Relaxed structures: AlB4N5

Biaxial strain was applied to AlB4N5 in the (0001) plane. Positive strain is tensile. Indices refer to the conventional cell of the ordered crystal (R3m). On the cubic axes of the simpler crystal in which B and Al aren't told apart, (0001) is of the type {111}. The atoms and the rest of the lattice relaxed, so that the only stress is the imposed one.

AlB4N5 (R3m), -1% biaxial strain in the (0001) plane, relaxed in r2SCAN (VASP):
{"group": "R3m", "cell": {"a": 2.645, "c": 32.926}, "sites": [["Al", "3a", 0, 0, 0.9997], ["B", "3a", 0, 0, 0.1989], ["B", "3a", 0, 0, 0.4062], ["B", "3a", 0, 0, 0.5953], ["B", "3a", 0, 0, 0.8026], ["N", "3a", 0, 0, 0.0569], ["N", "3a", 0, 0, 0.2458], ["N", "3a", 0, 0, 0.4533], ["N", "3a", 0, 0, 0.6417], ["N", "3a", 0, 0, 0.8496]]}

AlB4N5 (R3m), -1% biaxial strain in the (0001) plane, relaxed in PBEsol (VASP):
{"group": "R3m", "cell": {"a": 2.639, "c": 32.963}, "sites": [["Al", "3a", 0, 0, 0.9999], ["B", "3a", 0, 0, 0.1988], ["B", "3a", 0, 0, 0.4064], ["B", "3a", 0, 0, 0.595], ["B", "3a", 0, 0, 0.8026], ["N", "3a", 0, 0, 0.0574], ["N", "3a", 0, 0, 0.2457], ["N", "3a", 0, 0, 0.4534], ["N", "3a", 0, 0, 0.6413], ["N", "3a", 0, 0, 0.8495]]}

AlB4N5 (R3m), -0.5% biaxial strain in the (0001) plane, relaxed in r2SCAN (VASP):
{"group": "R3m", "cell": {"a": 2.658, "c": 32.893}, "sites": [["Al", "3a", 0, 0, 0.0003], ["B", "3a", 0, 0, 0.1974], ["B", "3a", 0, 0, 0.4046], ["B", "3a", 0, 0, 0.5938], ["B", "3a", 0, 0, 0.8011], ["N", "3a", 0, 0, 0.1504], ["N", "3a", 0, 0, 0.3582], ["N", "3a", 0, 0, 0.5468], ["N", "3a", 0, 0, 0.7541], ["N", "3a", 0, 0, 0.9431]]}

AlB4N5 (R3m), -0.5% biaxial strain in the (0001) plane, relaxed in PBEsol (VASP):
{"group": "R3m", "cell": {"a": 2.652, "c": 32.926}, "sites": [["Al", "3a", 0, 0, 0.0002], ["B", "3a", 0, 0, 0.1974], ["B", "3a", 0, 0, 0.4049], ["B", "3a", 0, 0, 0.5937], ["B", "3a", 0, 0, 0.8012], ["N", "3a", 0, 0, 0.1504], ["N", "3a", 0, 0, 0.3586], ["N", "3a", 0, 0, 0.5466], ["N", "3a", 0, 0, 0.7543], ["N", "3a", 0, 0, 0.9427]]}

AlB4N5 (R3m), +0.5% biaxial strain in the (0001) plane, relaxed in r2SCAN (VASP):
{"group": "R3m", "cell": {"a": 2.685, "c": 32.826}, "sites": [["Al", "3a", 0, 0, 0.0005], ["B", "3a", 0, 0, 0.1975], ["B", "3a", 0, 0, 0.4046], ["B", "3a", 0, 0, 0.5939], ["B", "3a", 0, 0, 0.8011], ["N", "3a", 0, 0, 0.1504], ["N", "3a", 0, 0, 0.358], ["N", "3a", 0, 0, 0.5468], ["N", "3a", 0, 0, 0.7541], ["N", "3a", 0, 0, 0.9432]]}

AlB4N5 (R3m), +0.5% biaxial strain in the (0001) plane, relaxed in PBEsol (VASP):
{"group": "R3m", "cell": {"a": 2.679, "c": 32.855}, "sites": [["Al", "3a", 0, 0, 0.0003], ["B", "3a", 0, 0, 0.1974], ["B", "3a", 0, 0, 0.4049], ["B", "3a", 0, 0, 0.5937], ["B", "3a", 0, 0, 0.8012], ["N", "3a", 0, 0, 0.1504], ["N", "3a", 0, 0, 0.3584], ["N", "3a", 0, 0, 0.5466], ["N", "3a", 0, 0, 0.7542], ["N", "3a", 0, 0, 0.9427]]}

AlB4N5 (R3m), +1% biaxial strain in the (0001) plane, relaxed in r2SCAN (VASP):
{"group": "R3m", "cell": {"a": 2.699, "c": 32.793}, "sites": [["Al", "3a", 0, 0, 0.9994], ["B", "3a", 0, 0, 0.1989], ["B", "3a", 0, 0, 0.4061], ["B", "3a", 0, 0, 0.5955], ["B", "3a", 0, 0, 0.8025], ["N", "3a", 0, 0, 0.0568], ["N", "3a", 0, 0, 0.2459], ["N", "3a", 0, 0, 0.4532], ["N", "3a", 0, 0, 0.642], ["N", "3a", 0, 0, 0.8496]]}

AlB4N5 (R3m), +1% biaxial strain in the (0001) plane, relaxed in PBEsol (VASP):
{"group": "R3m", "cell": {"a": 2.692, "c": 32.82}, "sites": [["Al", "3a", 0, 0, 0.9996], ["B", "3a", 0, 0, 0.1988], ["B", "3a", 0, 0, 0.4062], ["B", "3a", 0, 0, 0.5952], ["B", "3a", 0, 0, 0.8026], ["N", "3a", 0, 0, 0.0572], ["N", "3a", 0, 0, 0.2458], ["N", "3a", 0, 0, 0.4534], ["N", "3a", 0, 0, 0.6416], ["N", "3a", 0, 0, 0.8496]]}

AlB4N5 (R3m), +1% biaxial strain in the (0001) plane, other dimensions held, relaxed in r2SCAN (VASP):
{"group": "R3m", "cell": {"a": 2.699, "c": 32.859}, "sites": [["Al", "3a", 0, 0, 0.9994], ["B", "3a", 0, 0, 0.1989], ["B", "3a", 0, 0, 0.4061], ["B", "3a", 0, 0, 0.5955], ["B", "3a", 0, 0, 0.8025], ["N", "3a", 0, 0, 0.0568], ["N", "3a", 0, 0, 0.2459], ["N", "3a", 0, 0, 0.4532], ["N", "3a", 0, 0, 0.642], ["N", "3a", 0, 0, 0.8496]]}

AlB4N5 (R3m), +1% biaxial strain in the (0001) plane, other dimensions held, relaxed in PBEsol (VASP):
{"group": "R3m", "cell": {"a": 2.692, "c": 32.891}, "sites": [["Al", "3a", 0, 0, 0.9996], ["B", "3a", 0, 0, 0.1988], ["B", "3a", 0, 0, 0.4063], ["B", "3a", 0, 0, 0.5952], ["B", "3a", 0, 0, 0.8026], ["N", "3a", 0, 0, 0.0572], ["N", "3a", 0, 0, 0.2458], ["N", "3a", 0, 0, 0.4534], ["N", "3a", 0, 0, 0.6416], ["N", "3a", 0, 0, 0.8496]]}
